HfZrRu2P2 (P-4m2)

HfZrRu2P2 was derived from HfRuSb (F-43m) by replacing 50% of the Hf by Zr in an ordered pattern, then replacing Sb by P.

Structure relaxed by r2SCAN in our DFT code. Relaxed separately: the hybrid HSE06 (our DFT code), PBEsol (our DFT code) and the machine-learned potential PET-OMAD-S.

Computing times, on virtual CPUs of a shared AMD EPYC server
Method | k-points | One run
r2SCAN (our DFT code) | 9×9×6 | 67 s on 1 CPU
PBEsol (our DFT code) | 9×9×6 | 47 s on 1 CPU
r2SCAN+SOC (our DFT code) | 9×9×6 | 2.3 min on 1 CPU
SCAN+rVV10 (VASP) | 9×9×6 | not given
HSE06 (our DFT code) | 7×7×5 | 62 s on 4 CPUs
PET-OMAD-S | n/a | under 1 s on 1 CPU
PBEsol+DMFT (w2dynamics) | 10×10×8 | not given
One run is the wall time to compute the 6-atom cell from scratch, at fixed geometry with those k-points, plus any analysis of its bands, orbitals and charges, which differs between methods. DMFT's k-points and times are for primitive cells, which can have fewer atoms, and one run covers its bands and all the iterations of its loop.

The formation energy's elemental references include orthorhombic P. HSE06 tends to make a metal's bands too wide and its moments too large, so a GGA is often nearer to measurement. The density of states is a broadened average over interpolated bands, and can be 20% or more from the value at the Fermi level itself.

The crystal is tetragonal (P-4m2). Its primitive cell in extended XYZ format, in Å:
6
Lattice="2.974 0 2.974 2.974 0 -2.974 0 5.9495 0" pbc="T T T"
Ru 1.487 1.496 -1.487
Ru 1.487 4.453 1.487
P 0 2.975 0
P 2.974 0 0
Zr 0 0 0
Hf 2.974 2.975 0

Property | r2SCAN | HSE06 | PBEsol | PET-OMAD-S
Formation energy (eV/atom) | −0.684 | −0.720 | −0.614 | −0.635
Volume per atom (Å³) | 17.54 | 17.35 | 17.22 | 17.22
Bulk modulus (GPa) | n/a | n/a | 176 | 158
Density of states at E_F (states/eV per atom) | 1.09 | 0.87 | 1.16 | n/a
Shear modulus (GPa) | n/a | n/a | 48 | 23
Debye temperature from elasticity (K) | n/a | n/a | 308 | 212
Highest phonon at Γ (cm⁻¹) | 268 | n/a | 271 | 258

It has no band gap in r2SCAN, and the states at the Fermi level are mainly Ru d, P p and Zr d. It has none in HSE06 either. Dynamical mean-field theory (PBEsol+DMFT in w2dynamics; U = 4.7 eV and J = 0.62 eV on Ru d; a static U of 2 eV on P p) describes the paramagnet at 600 K. Such results depend on U and J, and some true Mott insulators stay metals. The paramagnet is a Fermi liquid. It has a mass enhancement of 1.1 and no large unscreened d moment.

At 0 K, r2SCAN finds no imaginary vibration at the zone centre.